Crystal record: AlIn3O4F4 (P3m1)

AlIn3O4F4 was modelled from GaSF (P3m1) by replacing 25% of the Ga by Al in an ordered pattern, then replacing S by O, then replacing Ga by In.

How was it computed?
We optimised the atoms and lattice with plane-wave PBEsol, keeping the symmetry. For comparison we relaxed it with the hybrid HSE06 and the hybrid HISS+SOC.

Computing times, on virtual CPUs of a shared AMD EPYC server
Method | k-points | One run
PBEsol | 7×5×5 | 34 s on 1 CPU
r2SCAN | 7×5×5 | 26 s on 1 CPU
HSE06 | 4×3×3 | 77 s on 1 CPU
HISS+SOC | 4×3×3 | 2.9 min on 4 CPUs
One run is the wall time to compute the 12-atom cell from scratch, at fixed geometry with those k-points, plus any analysis of its bands, orbitals and charges, which differs between methods. Semilocal runs correct the energies, forces and stresses of HSE06 and HISS+SOC for a coarse k-mesh, and a single run's time leaves them out.

HISS is a doubly range-separated hybrid on PBE, with exact exchange only at middle range. The HSE06 k-mesh is coarse, which can put its gap about 0.05 eV off.

Where are the atoms?
The crystal is trigonal (P3m1). Its primitive cell in POSCAR format:
AlIn3O4F4
1.0
0 0 -4.1934
-3.4388 -5.9562 0
-6.8777 0 0
F O Al In
4 4 1 3
Direct
0.3988 0 0
0.392 0.0302 0.4849
0.392 0.4849 0.0302
0.392 0.4849 0.4849
0.8898 0.7017 0.1492
0.8902 0.6667 0.6667
0.8898 0.1492 0.1492
0.8898 0.1492 0.7017
0.8098 0 0
0.8934 0.0066 0.4967
0.8934 0.4967 0.0066
0.8934 0.4967 0.4967

What is known of its stability?
At 0 K, PBEsol finds no imaginary vibration at the zone centre, though the machine-learned potential SevenNet-0 finds it unstable, with imaginary vibration in a supercell of 24 atoms (down to 41i cm⁻¹).

What does the calculation predict?
Band gap (eV): PBEsol gives 1.36, HSE06 gives 3.34, HISS+SOC gives 4.53
Formation energy (eV/atom): PBEsol gives −2.163, HSE06 gives −2.256
Volume per atom (Å³): PBEsol gives 14.32, HSE06 gives 14.30, HISS+SOC gives 14.06
Mean static permittivity: PBEsol gives 9.2
Bulk modulus (GPa): PBEsol gives 118, HSE06 gives 123

In PBEsol the gap is indirect; the valence edge is mainly O p and F p; the conduction edge is mainly In s.